Tetragonal YGaN2 from first principles

This crystal was derived from YScN2 (P4/mmm; itself made from ScN by substitution) by replacing Sc by Ga.

Structure relaxed by PBEsol in the program Quantum ESPRESSO. Relaxed separately: the machine-learned potential PET-MAD-S 1.6 and rSCAN (VASP).

Computing times, on virtual CPUs of a shared server
Method | k-points | One run
PBEsol (Quantum ESPRESSO) | 11×11×8 | 95 s on 1 CPU
rSCAN (VASP) | 11×11×8 | not given
PET-MAD-S 1.6 | n/a | under 1 s on 1 CPU
One run is the wall time to compute the 4-atom cell from scratch, at fixed geometry with those k-points, plus any analysis of its bands, orbitals and charges, which differs between methods.

A machine-learned potential finds that this structure, once disturbed, distorts and gains at least 144 meV per atom. The density of states is a broadened average over interpolated bands, and can be 20% or more from the value at the Fermi level itself. The orbitals' densities at the program's own Fermi level add up to more than the PBEsol density of states. Two such values in three are over 10% too low, and some by half.

data_YGaN2
_symmetry_space_group_name_H-M 'P4/mmm'
_symmetry_Int_Tables_number 123
_cell_length_a 3.284
_cell_length_b 3.284
_cell_length_c 4.609
_cell_angle_alpha 90
_cell_angle_beta 90
_cell_angle_gamma 90
loop_
_atom_site_label
_atom_site_fract_x
_atom_site_fract_y
_atom_site_fract_z
N1 0 0 0.5
N2 0.5 0.5 0
Ga1 0 0 0
Y1 0.5 0.5 0.5

Formation energy (eV/atom): PBEsol gives −0.778, PET-MAD-S 1.6 gives −0.861, rSCAN gives −0.845
Volume per atom (Å³): PBEsol gives 12.43, PET-MAD-S 1.6 gives 12.55, rSCAN gives 12.56
Bulk modulus (GPa): PBEsol gives 170, PET-MAD-S 1.6 gives 179
Density of states at E_F (states/eV per atom): PBEsol gives 0.14, rSCAN gives 0.09
Shear modulus (GPa): PBEsol gives 107, PET-MAD-S 1.6 gives 119

It has no band gap in PBEsol, and the states at the Fermi level are mainly N p.

At 0 K, PET-MAD-S 1.6 finds it unstable, with imaginary vibration at the zone centre (down to 245i cm⁻¹).